Relaxed structures: Al3GaTe4

Hydrostatic pressure was applied to Al3GaTe4. The atoms and the lattice relaxed at each pressure.

Al3GaTe4 (I422), unstable to distortion according to a learned potential, relaxed in PBEsol (GPAW):
{"group": "I422", "cell": {"a": 7.986, "c": 6.577}, "sites": [["Al", "2a", 0, 0, 0], ["Al", "4c", 0, 0.5, 0], ["Ga", "2b", 0, 0, 0.5], ["Te", "8j", 0.1834, 0.3166, 0.25]]}

Al3GaTe4 (I422), at 1.5 GPa, relaxed in PBEsol (GPAW):
{"group": "I422", "cell": {"a": 7.846, "c": 6.526}, "sites": [["Al", "2a", 0, 0, 0], ["Al", "4c", 0, 0.5, 0], ["Ga", "2b", 0, 0, 0.5], ["Te", "8j", 0.1865, 0.3135, 0.25]]}

Al3GaTe4 (I422), at 3 GPa, relaxed in PBEsol (GPAW):
{"group": "I422", "cell": {"a": 7.733, "c": 6.482}, "sites": [["Al", "2a", 0, 0, 0], ["Al", "4c", 0, 0.5, 0], ["Ga", "2b", 0, 0, 0.5], ["Te", "8j", 0.1891, 0.3109, 0.25]]}

Al3GaTe4 (I422), at 6 GPa, relaxed in PBEsol (GPAW):
{"group": "I422", "cell": {"a": 7.556, "c": 6.408}, "sites": [["Al", "2a", 0, 0, 0], ["Al", "4c", 0, 0.5, 0], ["Ga", "2b", 0, 0, 0.5], ["Te", "8j", 0.1933, 0.3067, 0.25]]}
